Relaxed structures: TiSnPtSe6

In TiSnPtSe6, one Se atom in 24 (site 1 of 6) was replaced by Cl or As. All runs used one cell of 36 atoms, in which the atoms and the lattice relaxed.

TiSnPtSe6 (P3m1), relaxed in PBE+D3(BJ) (VASP):
{"group": "P3m1", "cell": {"a": 3.712, "c": 16.765}, "sites": [["Pt", "1a", 0, 0, 0.327], ["Se", "1b", "1/3", "2/3", 0.2491], ["Se", "1b", "1/3", "2/3", 0.5636], ["Se", "1b", "1/3", "2/3", 0.9245], ["Se", "1c", "2/3", "1/3", 0.0987], ["Se", "1c", "2/3", "1/3", 0.4055], ["Se", "1c", "2/3", "1/3", 0.7592], ["Sn", "1a", 0, 0, 0.6618], ["Ti", "1a", 0, 0, 0.0106]]}

Cl substituting for Se (site 1 of 6) in TiSnPtSe6 (P3m1), 1 in 24, relaxed in PBE+D3(BJ) (VASP):
{"group": "P3m1", "cell": {"a": 7.422, "c": 16.88}, "sites": [["Cl", "1a", 0, 0, 0.2421], ["Pt", "1c", "2/3", "1/3", 0.6747], ["Pt", "3d", 0.1666, 0.3332, 0.6739], ["Se", "1a", 0, 0, 0.596], ["Se", "1a", 0, 0, 0.9019], ["Se", "1b", "1/3", "2/3", 0.0744], ["Se", "1b", "1/3", "2/3", 0.4404], ["Se", "1b", "1/3", "2/3", 0.7514], ["Se", "3d", 0.0002, 0.5001, 0.9014], ["Se", "3d", 0.0015, 0.5008, 0.2386], ["Se", "3d", 0.3284, 0.1642, 0.4332], ["Se", "3d", 0.3326, 0.1663, 0.7516], ["Se", "3d", 0.3342, 0.1671, 0.0747], ["Se", "3d", 0.5008, 0.0016, 0.5961], ["Sn", "1c", "2/3", "1/3", 0.3357], ["Sn", "3d", 0.1726, 0.3453, 0.3398], ["Ti", "1c", "2/3", "1/3", 0.989], ["Ti", "3d", 0.1669, 0.3339, 0.9888]]}

As substituting for Se (site 1 of 6) in TiSnPtSe6 (P3m1), 1 in 24, relaxed in PBE+D3(BJ) (VASP):
{"group": "P3m1", "cell": {"a": 7.434, "c": 16.542}, "sites": [["As", "1a", 0, 0, 0.2388], ["Pt", "1c", "2/3", "1/3", 0.6692], ["Pt", "3d", 0.1667, 0.3334, 0.6698], ["Se", "1a", 0, 0, 0.5908], ["Se", "1a", 0, 0, 0.9011], ["Se", "1b", "1/3", "2/3", 0.0773], ["Se", "1b", "1/3", "2/3", 0.4348], ["Se", "1b", "1/3", "2/3", 0.7485], ["Se", "3d", 0.0003, 0.5001, 0.5904], ["Se", "3d", 0.3305, 0.1652, 0.0779], ["Se", "3d", 0.334, 0.167, 0.7486], ["Se", "3d", 0.3354, 0.1677, 0.4427], ["Se", "3d", 0.5008, 0.0016, 0.9019], ["Se", "3d", 0.5016, 0.0031, 0.242], ["Sn", "1c", "2/3", "1/3", 0.3423], ["Sn", "3d", 0.1628, 0.3256, 0.3384], ["Ti", "1c", "2/3", "1/3", 0.9919], ["Ti", "3d", 0.1668, 0.3336, 0.99]]}
